Ba5Bi2OTe (P4/mmm)

This crystal was modelled from Ba5Sb2OSe (P4/mmm) by replacing Se by Te, then replacing Sb by Bi.

Structure relaxed by HSE06 in the program VASP. Relaxed separately: r2SCAN (VASP), the machine-learned potential MACE-MPA-0 and LAK (VASP).

Computing times, on virtual CPUs of a shared AMD EPYC server
Method | k-points | One run
HSE06 (VASP) | 3×3×1 | 10 min on 2 CPUs
r2SCAN (VASP) | 5×5×2 | 5.5 min on 1 CPU
LAK (VASP) | 5×5×2 | 4 min on 4 CPUs
MN12-SX (VASP) | 3×3×1 | 5.8 min on 4 CPUs
MACE-MPA-0 | n/a | under 1 s on 1 CPU
One run is the wall time to compute the 9-atom cell from scratch, at fixed geometry with those k-points, plus any analysis of its bands, orbitals and charges, which differs between methods. Semilocal runs correct the energies, forces and stresses of HSE06 (VASP) for a coarse k-mesh, and a single run's time leaves them out.

Spin-orbit coupling is left out of the properties listed below, though the crystal holds Bi and Te. The HSE06 k-mesh is coarse, which can put its gap about 0.1 eV off.

The crystal is tetragonal (P4/mmm). Its primitive cell in fractional coordinates:
a, b, c = 5.238, 5.238, 12.892 Å; α, β, γ = 90°, 90°, 90°
O 0.5 0.5 0.5
Te 0.5 0.5 0
Bi 0 0 0.2954
Bi 0 0 0.7046
Ba 0 0 0
Ba 0 0.5 0.5
Ba 0.5 0 0.5
Ba 0.5 0.5 0.2604
Ba 0.5 0.5 0.7396

At 0 K, PBEsol in the program VASP finds it unstable, with imaginary vibration at the zone centre (down to 62i cm⁻¹).

Property | Method and value
Band gap (eV) | HSE06 gives 1.00, r2SCAN gives 0.79, LAK gives 0.70
Formation energy (eV/atom) | HSE06 gives −1.682, r2SCAN gives −1.777, MACE-MPA-0 gives −1.503, LAK gives −1.650
Volume per atom (Å³) | HSE06 gives 39.30, r2SCAN gives 39.54, MACE-MPA-0 gives 40.45, LAK gives 41.30
Bulk modulus (GPa) | HSE06 gives 32, r2SCAN gives 33, MACE-MPA-0 gives 30
Harmonic-mean electron mass (m_e) | r2SCAN gives 0.250
Harmonic-mean hole mass (m_e) | r2SCAN gives 0.23
Shear modulus (GPa) | HSE06 gives 19, r2SCAN gives 19, MACE-MPA-0 gives 17

In HSE06 the gap is direct; the valence edge is mainly Bi p; the conduction edge is mainly Ba d. Local-orbital PBEsol+D3 in the program PySCF disagrees on the band gap, giving 0.28 eV. PBEsol in the program VASP disagrees on the band gap, giving 0.37 eV.